Tetragonal Rb4NaInLi2Te4 from first principles

Rb4NaInLi2Te4 was modelled from Rb2NaLiTe2 (P-4m2) by replacing 50% of the Na by Ag in an ordered pattern, then replacing Ag by In.

How was it computed?
PBEsol: plane-wave DFT (GPAW), gave the structure
HSE06: hybrid DFT (VASP), relaxed for itself
PET-OMat-S: machine-learned potential, relaxed for itself

Computing times, on virtual CPUs of a shared Intel Xeon server
Method | k-points | One run
PBEsol (GPAW) | 4×4×4 | 4.4 min on 2 CPUs
r2SCAN (GPAW) | 4×4×4 | 6.6 min on 8 CPUs
TASK (VASP) | 4×4×4 | not given
HSE06 (VASP) | 2×2×2 | not given
PET-OMat-S | n/a | under 1 s on 1 CPU
One run is the wall time to compute the 12-atom cell from scratch, at fixed geometry with those k-points, plus any analysis of its bands, orbitals and charges, which differs between methods. Semilocal runs correct the energies, forces and stresses of HSE06 (VASP) for a coarse k-mesh, and a single run's time leaves them out.

Spin-orbit coupling is left out of the properties listed below, though the crystal holds Te. The HSE06 k-mesh is coarse, which can put its gap about 0.05 eV off.

Where are the atoms?
data_Rb4NaInLi2Te4
_symmetry_space_group_name_H-M 'I-42m'
_symmetry_Int_Tables_number 121
_cell_length_a 7.198
_cell_length_b 7.198
_cell_length_c 16.411
_cell_angle_alpha 90
_cell_angle_beta 90
_cell_angle_gamma 90
loop_
_atom_site_label
_atom_site_fract_x
_atom_site_fract_y
_atom_site_fract_z
Li1 0 0.5 0
In1 0 0 0
Na1 0 0 0.5
Rb1 0.2418 0.2418 0.1693
Te1 0.2393 0.2393 0.3937

What is known of its stability?
At 0 K, PBEsol finds no imaginary vibration at the zone centre, though r2SCAN in the program GPAW finds almost no stiffness against one strain.

What does the calculation predict?
Property | PBEsol | HSE06 | PET-OMat-S
Band gap (eV) | 0.94 | 1.50 | n/a
Formation energy (eV/atom) | −0.853 | −0.972 | −0.886
Volume per atom (Å³) | 35.42 | 37.01 | 37.46
Bulk modulus (GPa) | 18 | n/a | n/a
Harmonic-mean electron mass (m_e) | 0.417 | 0.422 | n/a

In PBEsol the gap is indirect; the valence edge is mainly Te p and In s. TASK in the program VASP disagrees on the harmonic-mean electron mass, giving 0.807 m_e. The hybrid TPSSh in the program VASP has no result, as it failed a test of convergence.